Relaxed structures: Zr3TiO8

Biaxial strain was applied to Zr3TiO8 in the (110) plane. Positive strain is tensile. Indices refer to the conventional cell of the ordered crystal (I-42m). The atoms and the rest of the lattice relaxed, so that the only stress is the imposed one.

Zr3TiO8 (I-42m), -2% biaxial strain in the (110) plane, relaxed in PBEsol (VASP):
{"group": "Fmm2", "cell": {"a": 6.965, "b": 7.291, "c": 10.174}, "sites": [["O", "8c", 0, 0.1986, 0.3446], ["O", "8c", 0, 0.2322, 0.0945], ["O", "8d", 0.2118, 0, 0.9046], ["O", "8d", 0.2224, 0, 0.6523], ["Ti", "4a", 0, 0, 0.0127], ["Zr", "4a", 0, 0, 0.4988], ["Zr", "8b", 0.25, 0.25, 0.2482]]}

Zr3TiO8 (I-42m), -1% biaxial strain in the (110) plane, relaxed in PBEsol (VASP):
{"group": "Fmm2", "cell": {"a": 7.036, "b": 7.207, "c": 10.278}, "sites": [["O", "8c", 0, 0.2021, 0.3442], ["O", "8c", 0, 0.2283, 0.094], ["O", "8d", 0.2162, 0, 0.6536], ["O", "8d", 0.2162, 0, 0.9058], ["Ti", "4a", 0, 0, 0.0074], ["Zr", "4a", 0, 0, 0.4992], ["Zr", "8b", 0.25, 0.25, 0.249]]}

Zr3TiO8 (I-42m), +1% biaxial strain in the (110) plane, relaxed in PBEsol (VASP):
{"group": "Fmm2", "cell": {"a": 7.008, "b": 7.178, "c": 10.486}, "sites": [["O", "8c", 0, 0.2022, 0.3425], ["O", "8c", 0, 0.2286, 0.0923], ["O", "8d", 0.2149, 0, 0.6555], ["O", "8d", 0.2175, 0, 0.9082], ["Ti", "4a", 0, 0, 0.0072], ["Zr", "4a", 0, 0, 0.4988], ["Zr", "8b", 0.25, 0.25, 0.2486]]}

Zr3TiO8 (I-42m), +2% biaxial strain in the (110) plane, relaxed in PBEsol (VASP):
{"group": "Fmm2", "cell": {"a": 6.924, "b": 7.249, "c": 10.59}, "sites": [["O", "8c", 0, 0.1988, 0.3408], ["O", "8c", 0, 0.2329, 0.0913], ["O", "8d", 0.2144, 0, 0.9101], ["O", "8d", 0.2197, 0, 0.6559], ["Ti", "4a", 0, 0, 0.0124], ["Zr", "4a", 0, 0, 0.4976], ["Zr", "8b", 0.25, 0.25, 0.2469]]}

Zr3TiO8 (I-42m), +2% biaxial strain in the (110) plane, other dimensions held, relaxed in PBEsol (VASP):
{"group": "Fmm2", "cell": {"a": 7.107, "b": 7.249, "c": 10.59}, "sites": [["O", "8c", 0, 0.2015, 0.3401], ["O", "8c", 0, 0.227, 0.09], ["O", "8d", 0.2104, 0, 0.6583], ["O", "8d", 0.219, 0, 0.9108], ["Ti", "4a", 0, 0, 0.0054], ["Zr", "4a", 0, 0, 0.499], ["Zr", "8b", 0.25, 0.25, 0.2485]]}
